Relaxed structures: In3GaAl4As8

In In3GaAl4As8, one In atom in 6 (site 3 of 3) was replaced by B, Si or Pb. All runs used one cell of 32 atoms, in which the atoms and the lattice relaxed.

In3GaAl4As8 (Cm), relaxed in r2SCAN (our DFT code):
{"group": "Cm", "cell": {"a": 27.032, "b": 4.121, "c": 7.154, "beta": 95.18}, "sites": [["Al", "2a", 0.0024, 0, 0.0027], ["Al", "2a", 0.1239, 0.5, 0.876], ["Al", "2a", 0.1265, 0, 0.3753], ["Al", "2a", 0.377, 0, 0.1187], ["As", "2a", 0.0322, 0.5, 0.8565], ["As", "2a", 0.0359, 0, 0.3319], ["As", "2a", 0.1531, 0.5, 0.2158], ["As", "2a", 0.1537, 0, 0.721], ["As", "2a", 0.2756, 0.5, 0.6081], ["As", "2a", 0.2855, 0, 0.0756], ["As", "2a", 0.4034, 0, 0.4538], ["As", "2a", 0.4107, 0.5, 0.9853], ["Ga", "2a", 0.246, 0, 0.7524], ["In", "2a", 0.0006, 0.5, 0.4982], ["In", "2a", 0.2507, 0.5, 0.2456], ["In", "2a", 0.373, 0.5, 0.6332]]}

In3GaAl4As8 (Cm), relaxed in PBEsol (our DFT code):
{"group": "Cm", "cell": {"a": 26.966, "b": 4.116, "c": 7.137, "beta": 95.16}, "sites": [["Al", "2a", 0.0025, 0, 0.0023], ["Al", "2a", 0.1239, 0.5, 0.8756], ["Al", "2a", 0.1267, 0, 0.3756], ["Al", "2a", 0.3769, 0, 0.1186], ["As", "2a", 0.0321, 0.5, 0.8556], ["As", "2a", 0.0358, 0, 0.3322], ["As", "2a", 0.1532, 0.5, 0.2157], ["As", "2a", 0.1538, 0, 0.7211], ["As", "2a", 0.2756, 0.5, 0.6081], ["As", "2a", 0.2853, 0, 0.0756], ["As", "2a", 0.4033, 0, 0.4546], ["As", "2a", 0.4107, 0.5, 0.9855], ["Ga", "2a", 0.2459, 0, 0.7521], ["In", "2a", 0.0005, 0.5, 0.4977], ["In", "2a", 0.2507, 0.5, 0.2458], ["In", "2a", 0.373, 0.5, 0.6338]]}

In3GaAl4As8 (started in Cm), relaxed in SOGGA (VASP):
32
Lattice="-0.6327 -4.1074 7.0931 0.6326 -4.1074 -7.0931 13.4527 2.0539 -0.0132" pbc="T T T"
As 1.387 -4.107 -4.736
Al 3.809 -4.107 -4.431
As 11.192 -4.108 -3.875
As 7.662 -2.054 -2.787
In 10.265 -2.055 -2.602
As 4.316 -4.107 -1.982
Ga 6.773 -4.107 -1.767
As 0.954 -6.161 -1.03
As 0.954 -2.053 -1.03
Al 3.413 -6.161 -0.886
Al 3.413 -2.054 -0.886
As 11.06 -6.161 -0.111
As 11.06 -2.054 -0.111
Al 0.069 -4.107 0.015
Al 0.069 0 0.015
As 7.627 -4.107 0.525
As 7.627 0 0.525
Al 10.064 -4.107 0.832
Al 10.064 0 0.832
As 3.987 -6.161 1.526
As 3.987 -2.054 1.526
In 6.594 -6.161 1.736
In 6.594 -2.053 1.736
As 0.755 -4.107 2.357
Al 3.176 -4.107 2.662
As 10.559 -4.108 3.218
In -0.306 -6.16 3.526
In -0.306 -2.053 3.526
As 7.029 -2.054 4.306
In 9.632 -2.055 4.492
As 3.684 -4.107 5.112
Ga 6.14 -4.107 5.326

In3GaAl4As8 (started in Cm), relaxed in HSE06 (our DFT code):
32
Lattice="-0.6374 -4.1235 7.1287 0.637 -4.124 -7.129 13.5323 2.0626 -0.0147" pbc="T T T"
Al 0.698 -4.124 -7.109
As 1.393 -4.124 -4.762
Al 3.82 -4.124 -4.459
As 11.272 -4.124 -3.904
As 7.716 -2.062 -2.805
In 10.333 -2.062 -2.63
As 4.338 -4.124 -1.995
Ga 6.817 -4.123 -1.773
As 0.961 -6.186 -1.026
As 0.961 -2.062 -1.025
Al 3.429 -6.185 -0.888
Al 3.43 -2.062 -0.888
As 11.119 -6.185 -0.121
As 11.119 -2.061 -0.121
Al 0.061 -4.124 0.02
As 7.672 -4.123 0.537
As 7.673 0.001 0.537
Al 10.124 -4.123 0.836
Al 10.124 0.001 0.837
As 4.007 -6.185 1.533
As 4.008 -2.062 1.534
In 6.626 -6.185 1.746
In 6.626 -2.061 1.746
As 0.756 -4.124 2.366
Al 3.183 -4.123 2.67
As 10.635 -4.123 3.225
In -0.299 -6.186 3.552
In -0.298 -2.062 3.552
As 7.079 -2.061 4.324
In 9.695 -2.061 4.499
As 3.701 -4.123 5.134
Ga 6.18 -4.123 5.356

B substituting for In (site 3 of 3) in In3GaAl4As8 (Cm), 1 in 6, relaxed in r2SCAN (our DFT code):
32
Lattice="-0.6183 -4.0711 7.0252 0.6184 -4.0699 -7.0245 13.3198 2.0349 0.002" pbc="T T T"
Al 0.727 -4.062 -7.007
In 7.197 -2.025 -5.222
As 1.379 -4.065 -4.678
Al 3.776 -4.065 -4.375
As 10.915 -3.792 -3.668
In 13.536 -4.009 -3.489
In 13.518 -0.059 -3.5
As 8 -2.035 -2.728
B 10.143 -2.036 -2.61
As 4.378 -4.037 -1.97
Ga 6.846 -4.022 -1.761
Ga 6.818 -0.05 -1.774
As 1.017 -6.094 -1.008
As 0.956 -2.043 -1.016
Al 3.485 -6.1 -0.881
Al 3.396 -2.039 -0.887
As 10.809 -2.037 -0.434
As 10.985 -6.104 -0.088
Al 13.285 -2.041 -0.063
As 7.564 -4.076 0.545
As 7.534 0.001 0.543
Al 9.951 0.019 0.848
Al 9.965 -4.088 0.853
As 3.969 -6.089 1.548
As 3.899 -2.054 1.52
In 6.498 -2.05 1.734
As 0.542 -4.073 2.314
Al 3.013 -4.078 2.628
As 10.288 -4.351 3.357
As 6.991 -2.039 4.272
In 9.576 -2.036 4.45
As 3.711 -4.101 5.029

B substituting for In (site 3 of 3) in In3GaAl4As8 (Cm), 1 in 6, relaxed in PBEsol (our DFT code):
32
Lattice="-0.6177 -4.0634 7.0088 0.6178 -4.0617 -7.0078 13.2839 2.0311 0" pbc="T T T"
In 7.181 -2.02 -5.205
As 1.379 -4.058 -4.664
Al 3.775 -4.057 -4.362
As 10.875 -3.773 -3.65
In 13.49 -3.996 -3.483
In 13.472 -0.064 -3.498
As 7.99 -2.03 -2.721
B 10.117 -2.031 -2.596
As 4.377 -4.027 -1.964
Ga 6.835 -4.009 -1.761
Ga 6.801 -0.055 -1.776
As 1.023 -6.079 -1.012
As 0.952 -2.041 -1.021
Al 3.488 -6.088 -0.882
Al 3.389 -2.034 -0.889
As 10.77 -2.032 -0.454
As 10.961 -6.093 -0.084
Al 13.241 -2.038 -0.075
Al 0.118 0.009 0.013
As 7.545 -4.069 0.544
As 7.507 0 0.542
Al 9.926 0.015 0.849
Al 9.945 -4.076 0.855
As 3.961 -6.074 1.545
As 3.887 -2.054 1.516
In 6.48 -2.049 1.732
As 0.517 -4.064 2.307
Al 2.989 -4.072 2.621
As 10.249 -4.352 3.359
As 6.975 -2.035 4.262
In 9.554 -2.032 4.444
As 3.704 -4.095 5.011

B substituting for In (site 3 of 3) in In3GaAl4As8 (Cm), 1 in 6, relaxed in SOGGA (VASP):
32
Lattice="-0.6165 -4.0546 6.9932 0.6166 -4.0524 -6.9919 13.2537 2.0266 -0.0005" pbc="T T T"
In 7.167 -2.014 -5.192
As 1.378 -4.049 -4.651
Al 3.772 -4.048 -4.351
As 10.844 -3.763 -3.638
In 13.453 -3.983 -3.475
In 13.434 -0.067 -3.492
As 7.971 -2.025 -2.714
B 10.091 -2.026 -2.586
As 4.374 -4.017 -1.959
Ga 6.822 -3.998 -1.758
Ga 6.784 -0.056 -1.775
As 1.026 -6.064 -1.013
As 0.951 -2.038 -1.023
Al 3.487 -6.074 -0.882
Al 3.382 -2.03 -0.888
As 10.743 -2.027 -0.459
As 10.941 -6.079 -0.08
Al 13.208 -2.034 -0.079
Al 0.123 0.01 0.012
As 7.53 -4.061 0.541
As 7.488 0 0.538
Al 9.904 0.013 0.849
Al 9.927 -4.064 0.856
As 3.954 -6.059 1.542
As 3.879 -2.052 1.513
In 6.468 -2.046 1.727
As 0.504 -4.055 2.303
Al 2.973 -4.063 2.615
As 10.219 -4.344 3.355
As 6.958 -2.031 4.253
In 9.532 -2.027 4.438
As 3.698 -4.087 4.997

B substituting for In (site 3 of 3) in In3GaAl4As8 (Cm), 1 in 6, relaxed in HSE06 (our DFT code):
32
Lattice="-0.6191 -4.0715 7.0245 0.6186 -4.0713 -7.0244 13.3342 2.0365 0.0026" pbc="T T T"
Al 0.723 -4.063 -7.007
In 7.206 -2.026 -5.218
As 1.377 -4.067 -4.677
Al 3.778 -4.066 -4.377
As 10.931 -3.789 -3.662
In 13.552 -4.009 -3.489
In 13.534 -0.059 -3.5
As 8.018 -2.035 -2.729
B 10.159 -2.035 -2.606
As 4.381 -4.038 -1.971
Ga 6.855 -4.021 -1.762
Ga 6.827 -0.051 -1.774
As 1.016 -6.096 -1.01
As 0.954 -2.043 -1.018
Al 3.487 -6.102 -0.881
Al 3.397 -2.039 -0.888
As 10.815 -2.037 -0.445
As 10.991 -6.105 -0.091
Al 13.294 -2.041 -0.066
As 7.539 0.001 0.549
As 7.569 -4.076 0.551
Al 9.974 -4.089 0.855
Al 9.96 0.02 0.851
As 3.978 -6.09 1.548
As 3.907 -2.054 1.519
In 6.505 -2.049 1.736
As 0.537 -4.073 2.314
Al 3.011 -4.079 2.625
As 10.304 -4.353 3.362
As 7.006 -2.038 4.269
In 9.588 -2.035 4.448
As 3.714 -4.102 5.026

Si substituting for In (site 3 of 3) in In3GaAl4As8 (Cm), 1 in 6, spin-polarized, relaxed in r2SCAN (our DFT code):
32
Lattice="-0.6345 -4.1023 7.1273 0.6356 -4.102 -7.1271 13.4063 2.0493 -0.022" pbc="T T T"
Al 0.72 -4.099 -7.105
In 7.245 -2.048 -5.367
As 1.388 -4.101 -4.76
Al 3.802 -4.099 -4.452
As 11.071 -3.981 -3.859
In 13.703 -4.073 -3.572
In 13.69 -0.035 -3.58
As 7.843 -2.051 -2.799
Si 10.253 -2.053 -2.639
As 4.346 -4.083 -2.005
Ga 6.822 -4.096 -1.783
Ga 6.807 -0.008 -1.787
As 0.986 -6.145 -1.015
As 0.95 -2.059 -1.023
Al 3.456 -6.149 -0.887
Al 3.407 -2.055 -0.894
As 10.942 -2.053 -0.252
As 11.034 -6.153 -0.121
Al 0.028 -4.106 0.002
As 7.607 -4.1 0.526
As 7.596 -0.005 0.526
Al 10.026 -4.114 0.825
Al 10.022 0.009 0.824
As 3.987 -6.145 1.55
As 3.939 -2.06 1.53
In 6.55 -2.057 1.737
As 0.654 -4.106 2.368
Al 3.101 -4.107 2.668
As 10.429 -4.226 3.267
As 7.01 -2.053 4.306
In 9.598 -2.052 4.514
As 3.688 -4.12 5.115

Si substituting for In (site 3 of 3) in In3GaAl4As8 (Cm), 1 in 6, spin-polarized, relaxed in PBEsol (our DFT code):
32
Lattice="-0.6299 -4.1047 7.1075 0.6275 -4.0958 -7.1026 13.3818 2.054 -0.0133" pbc="T T T"
As 1.385 -4.094 -4.739
Al 3.799 -4.095 -4.43
As 11.043 -3.977 -3.818
In 13.662 -0.025 -3.564
In 13.672 -4.053 -3.546
As 7.818 -2.048 -2.784
Si 10.217 -2.04 -2.63
As 4.341 -4.081 -1.991
Ga 6.809 -4.093 -1.774
Ga 6.793 -0.005 -1.781
As 0.99 -6.145 -1.012
As 0.952 -2.058 -1.027
Al 3.458 -6.146 -0.881
Al 3.406 -2.053 -0.89
As 10.919 -2.049 -0.263
As 11.021 -6.147 -0.096
Al 0.032 -4.104 -0.009
Al 0.1 0.002 0.018
As 7.587 -4.096 0.532
As 7.572 -0.002 0.532
Al 10.002 -4.111 0.832
Al 9.994 0.019 0.831
As 3.931 -2.062 1.529
As 3.975 -6.142 1.553
In 6.535 -2.056 1.736
In 6.592 -6.141 1.763
As 0.639 -4.097 2.362
Al 3.089 -4.104 2.666
As 10.41 -4.214 3.28
As 6.998 -2.056 4.297
In 9.576 -2.049 4.53
As 3.686 -4.123 5.102

Si substituting for In (site 3 of 3) in In3GaAl4As8 (Cm), 1 in 6, spin-polarized, relaxed in SOGGA (VASP):
32
Lattice="-0.6315 -4.0901 7.092 0.6325 -4.0816 -7.087 13.3347 2.0413 -0.0236" pbc="T T T"
In 7.211 -2.034 -5.332
As 1.385 -4.08 -4.728
Al 3.796 -4.079 -4.421
As 11.002 -3.966 -3.82
In 13.622 -4.045 -3.553
In 13.606 -0.036 -3.57
As 7.795 -2.043 -2.776
Si 10.189 -2.039 -2.621
As 4.334 -4.066 -1.989
Ga 6.788 -4.08 -1.771
As 0.991 -6.121 -1.017
As 0.945 -2.052 -1.031
Al 3.452 -6.125 -0.88
Al 3.392 -2.046 -0.891
As 10.883 -2.047 -0.272
As 10.987 -6.131 -0.106
Al 0.033 -4.09 -0.008
Al 0.103 0.003 0.017
As 7.564 -4.084 0.524
As 7.545 -0.007 0.52
Al 9.976 -4.097 0.818
Al 9.965 0.01 0.819
As 3.971 -6.12 1.548
As 3.915 -2.056 1.523
In 6.512 -2.052 1.729
As 0.629 -4.087 2.36
Al 3.076 -4.092 2.657
As 10.362 -4.206 3.261
As 6.973 -2.048 4.284
In 9.545 -2.046 4.513
As 3.671 -4.109 5.087
Ga 6.134 -4.096 5.309

Pb substituting for In (site 3 of 3) in In3GaAl4As8 (Cm), 1 in 6, relaxed in r2SCAN (our DFT code):
32
Lattice="-0.6349 -4.1392 7.1808 0.6272 -4.1145 -7.1673 13.5783 2.0761 -0.0028" pbc="T T T"
As 1.392 -4.126 -4.796
Al 3.824 -4.121 -4.483
As 11.299 -4.053 -3.904
In 0.326 -6.175 -3.577
As 7.613 -2.083 -2.863
Pb 10.36 -1.894 -2.522
As 4.321 -4.138 -2.003
Ga 6.802 -4.153 -1.793
Ga 6.817 -0.011 -1.79
As 0.939 -6.197 -1.012
As 0.957 -2.081 -1.022
Al 3.409 -6.192 -0.878
Al 3.435 -2.07 -0.885
As 11.154 -6.218 -0.137
Al 0.06 -0.012 0.02
Al 0.097 -4.139 0.086
As 11.21 -2.085 0.133
As 7.687 -4.139 0.515
As 7.712 -0.023 0.516
Al 10.136 -4.177 0.817
Al 10.154 0.016 0.886
As 4.004 -6.194 1.545
As 4.032 -2.066 1.542
In 6.631 -6.21 1.72
In 6.656 -2.073 1.75
As 0.816 -4.111 2.423
Al 3.233 -4.123 2.714
As 10.739 -3.991 3.148
In -0.254 -6.184 3.582
As 7.091 -2.093 4.343
In 9.714 -2.016 4.514
As 3.706 -4.136 5.192

Pb substituting for In (site 3 of 3) in In3GaAl4As8 (Cm), 1 in 6, relaxed in PBEsol (our DFT code):
32
Lattice="-0.6313 -4.1319 7.16 0.6232 -4.1082 -7.1471 13.5448 2.0734 0.0017" pbc="T T T"
As 1.385 -4.124 -4.781
Al 3.818 -4.115 -4.468
As 11.255 -4.012 -3.869
In 0.311 -6.166 -3.572
As 7.614 -2.083 -2.85
Pb 10.346 -1.845 -2.485
As 4.312 -4.131 -1.998
Ga 6.785 -4.149 -1.793
Ga 6.8 -0.018 -1.786
As 0.935 -6.19 -1.018
As 0.949 -2.082 -1.028
Al 3.401 -6.182 -0.875
Al 3.424 -2.069 -0.885
As 11.129 -6.225 -0.145
Al 0.065 -0.015 0.015
Al 0.099 -4.137 0.084
As 11.18 -2.095 0.164
As 7.654 -4.138 0.513
As 7.689 -0.027 0.515
Al 10.096 -4.196 0.8
Al 10.124 0.013 0.897
As 3.996 -6.182 1.545
As 4.025 -2.062 1.537
In 6.617 -6.207 1.721
In 6.641 -2.072 1.747
As 0.817 -4.1 2.42
Al 3.235 -4.113 2.713
As 10.717 -3.958 3.125
In -0.252 -6.173 3.562
As 7.076 -2.094 4.331
In 9.69 -1.996 4.499
As 3.701 -4.13 5.182

Pb substituting for In (site 3 of 3) in In3GaAl4As8 (Cm), 1 in 6, relaxed in SOGGA (VASP):
32
Lattice="-0.6288 -4.1238 7.1425 0.6195 -4.095 -7.1267 13.5097 2.0701 0.0038" pbc="T T T"
As 1.38 -4.115 -4.767
Al 3.809 -4.105 -4.455
As 11.207 -3.955 -3.833
In 13.803 -4.076 -3.56
As 7.604 -2.083 -2.843
Pb 10.32 -1.787 -2.441
As 4.302 -4.122 -1.992
Ga 6.765 -4.143 -1.794
Ga 6.782 -0.027 -1.787
As 0.93 -6.176 -1.019
As 0.942 -2.083 -1.032
Al 3.391 -6.166 -0.87
Al 3.413 -2.067 -0.883
As 11.104 -6.224 -0.151
Al 0.07 -0.019 0.013
Al 0.102 -4.131 0.089
As 11.151 -2.1 0.201
As 7.627 -4.133 0.504
As 7.671 -0.032 0.506
Al 10.061 -4.206 0.789
Al 10.096 0.013 0.911
As 3.987 -6.167 1.545
As 4.019 -2.059 1.532
In 6.603 -6.197 1.718
In 6.629 -2.07 1.741
As 0.818 -4.085 2.421
Al 3.234 -4.102 2.712
As 10.689 -3.926 3.106
In -0.253 -6.157 3.546
As 7.056 -2.098 4.319
In 9.662 -1.971 4.483
As 3.694 -4.124 5.174

Pb substituting for In (site 3 of 3) in In3GaAl4As8 (Cm), 1 in 6, relaxed in HSE06 (our DFT code):
32
Lattice="-0.6393 -4.1428 7.1769 0.6296 -4.1159 -7.1623 13.5974 2.0807 -0.0078" pbc="T T T"
As 1.39 -4.127 -4.791
Al 3.826 -4.123 -4.482
As 11.322 -4.069 -3.904
As 7.642 -2.083 -2.854
Pb 10.394 -1.9 -2.54
As 4.324 -4.141 -2.002
Ga 6.808 -4.152 -1.789
Ga 6.827 -0.01 -1.788
As 0.936 -6.2 -1.016
As 0.956 -2.079 -1.027
Al 3.406 -6.196 -0.879
Al 3.437 -2.069 -0.887
As 11.162 -6.217 -0.135
Al 0.056 -0.011 0.018
Al 0.09 -4.14 0.08
As 11.221 -2.083 0.119
As 7.69 -4.141 0.525
As 7.717 -0.016 0.523
Al 10.147 -4.169 0.816
Al 10.166 0.015 0.882
As 4.007 -6.199 1.543
As 4.04 -2.065 1.54
In 6.631 -6.212 1.73
In 6.661 -2.07 1.749
As 0.819 -4.112 2.416
Al 3.238 -4.125 2.708
As 10.759 -3.984 3.146
In -0.254 -6.181 3.572
In -0.301 -2.066 3.581
As 7.104 -2.092 4.339
In 9.728 -2.02 4.511
As 3.709 -4.137 5.186
